Relaxed structures: TaTe2

Hydrostatic pressure was applied to TaTe2. The atoms and the lattice relaxed at each pressure.

TaTe2 (C2/m), at 1.5 GPa, relaxed in r2SCAN+D3(BJ) (VASP):
{"group": "C2/m", "cell": {"a": 14.549, "b": 3.636, "c": 9.296, "beta": 110.37}, "sites": [["Ta", "2a", 0, 0, 0], ["Ta", "4i", 0.1385, 0.5, 0.2899], ["Te", "4i", 0.0032, 0, 0.3094], ["Te", "4i", 0.1498, 0.5, 0.0107], ["Te", "4i", 0.2032, 0.5, 0.6215]]}

TaTe2 (C2/m), at 1.5 GPa, relaxed in rev-vdW-DF2 (VASP):
{"group": "C2/m", "cell": {"a": 14.581, "b": 3.618, "c": 9.289, "beta": 110.39}, "sites": [["Ta", "2a", 0, 0, 0], ["Ta", "4i", 0.1377, 0.5, 0.2887], ["Te", "4i", 0.0017, 0, 0.3109], ["Te", "4i", 0.1509, 0.5, 0.0087], ["Te", "4i", 0.2025, 0.5, 0.6214]]}

TaTe2 (C2/m), at 1.5 GPa, relaxed in BEEF-vdW (VASP):
{"group": "C2/m", "cell": {"a": 15.008, "b": 3.639, "c": 9.496, "beta": 111.71}, "sites": [["Ta", "2a", 0, 0, 0], ["Ta", "4i", 0.1377, 0.5, 0.2881], ["Te", "4i", 0.0045, 0, 0.3076], ["Te", "4i", 0.1484, 0.5, 0.0124], ["Te", "4i", 0.2049, 0.5, 0.6192]]}

TaTe2 (C2/m), at 3 GPa, relaxed in r2SCAN+D3(BJ) (VASP):
{"group": "C2/m", "cell": {"a": 14.362, "b": 3.613, "c": 9.189, "beta": 109.83}, "sites": [["Ta", "2a", 0, 0, 0], ["Ta", "4i", 0.1381, 0.5, 0.2896], ["Te", "4i", 0.0015, 0, 0.3112], ["Te", "4i", 0.1511, 0.5, 0.0086], ["Te", "4i", 0.2021, 0.5, 0.6224]]}

TaTe2 (C2/m), at 3 GPa, relaxed in rev-vdW-DF2 (VASP):
{"group": "C2/m", "cell": {"a": 14.412, "b": 3.596, "c": 9.187, "beta": 109.91}, "sites": [["Ta", "2a", 0, 0, 0], ["Ta", "4i", 0.1374, 0.5, 0.2885], ["Te", "4i", 0.0003, 0, 0.3126], ["Te", "4i", 0.152, 0.5, 0.0066], ["Te", "4i", 0.2015, 0.5, 0.6223]]}

TaTe2 (C2/m), at 3 GPa, relaxed in BEEF-vdW (VASP):
{"group": "C2/m", "cell": {"a": 14.769, "b": 3.615, "c": 9.359, "beta": 110.96}, "sites": [["Ta", "2a", 0, 0, 0], ["Ta", "4i", 0.1374, 0.5, 0.288], ["Te", "4i", 0.0026, 0, 0.3098], ["Te", "4i", 0.1499, 0.5, 0.0097], ["Te", "4i", 0.2036, 0.5, 0.6205]]}

TaTe2 (C2/m), at 4.5 GPa, relaxed in r2SCAN+D3(BJ) (VASP):
{"group": "C2/m", "cell": {"a": 14.216, "b": 3.591, "c": 9.104, "beta": 109.46}, "sites": [["Ta", "2a", 0, 0, 0], ["Ta", "4i", 0.1379, 0.5, 0.2894], ["Te", "4i", 0.0003, 0, 0.3126], ["Te", "4i", 0.1522, 0.5, 0.007], ["Te", "4i", 0.2012, 0.5, 0.623]]}

TaTe2 (C2/m), at 4.5 GPa, relaxed in rev-vdW-DF2 (VASP):
{"group": "C2/m", "cell": {"a": 14.279, "b": 3.575, "c": 9.105, "beta": 109.6}, "sites": [["Ta", "2a", 0, 0, 0], ["Ta", "4i", 0.1372, 0.5, 0.2883], ["Te", "4i", 0.0009, 0, 0.6862], ["Te", "4i", 0.1529, 0.5, 0.005], ["Te", "4i", 0.2008, 0.5, 0.623]]}

TaTe2 (C2/m), at 4.5 GPa, relaxed in BEEF-vdW (VASP):
{"group": "C2/m", "cell": {"a": 14.588, "b": 3.592, "c": 9.254, "beta": 110.46}, "sites": [["Ta", "2a", 0, 0, 0], ["Ta", "4i", 0.1372, 0.5, 0.2878], ["Te", "4i", 0.0011, 0, 0.3115], ["Te", "4i", 0.1511, 0.5, 0.0077], ["Te", "4i", 0.2025, 0.5, 0.6213]]}

TaTe2 (C2/m), at 6 GPa, relaxed in r2SCAN+D3(BJ) (VASP):
{"group": "C2/m", "cell": {"a": 14.096, "b": 3.571, "c": 9.029, "beta": 109.18}, "sites": [["Ta", "2a", 0, 0, 0], ["Ta", "4i", 0.1377, 0.5, 0.2892], ["Te", "4i", 0.0007, 0, 0.6862], ["Te", "4i", 0.1531, 0.5, 0.0055], ["Te", "4i", 0.2005, 0.5, 0.6236]]}

TaTe2 (C2/m), at 6 GPa, relaxed in rev-vdW-DF2 (VASP):
{"group": "C2/m", "cell": {"a": 14.169, "b": 3.555, "c": 9.037, "beta": 109.37}, "sites": [["Ta", "2a", 0, 0, 0], ["Ta", "4i", 0.1371, 0.5, 0.2881], ["Te", "4i", 0.0018, 0, 0.6851], ["Te", "4i", 0.1537, 0.5, 0.0036], ["Te", "4i", 0.2001, 0.5, 0.6235]]}

TaTe2 (C2/m), at 6 GPa, relaxed in BEEF-vdW (VASP):
{"group": "C2/m", "cell": {"a": 14.442, "b": 3.571, "c": 9.168, "beta": 110.07}, "sites": [["Ta", "2a", 0, 0, 0], ["Ta", "4i", 0.137, 0.5, 0.2877], ["Te", "4i", 0.0001, 0, 0.6872], ["Te", "4i", 0.1521, 0.5, 0.006], ["Te", "4i", 0.2017, 0.5, 0.622]]}
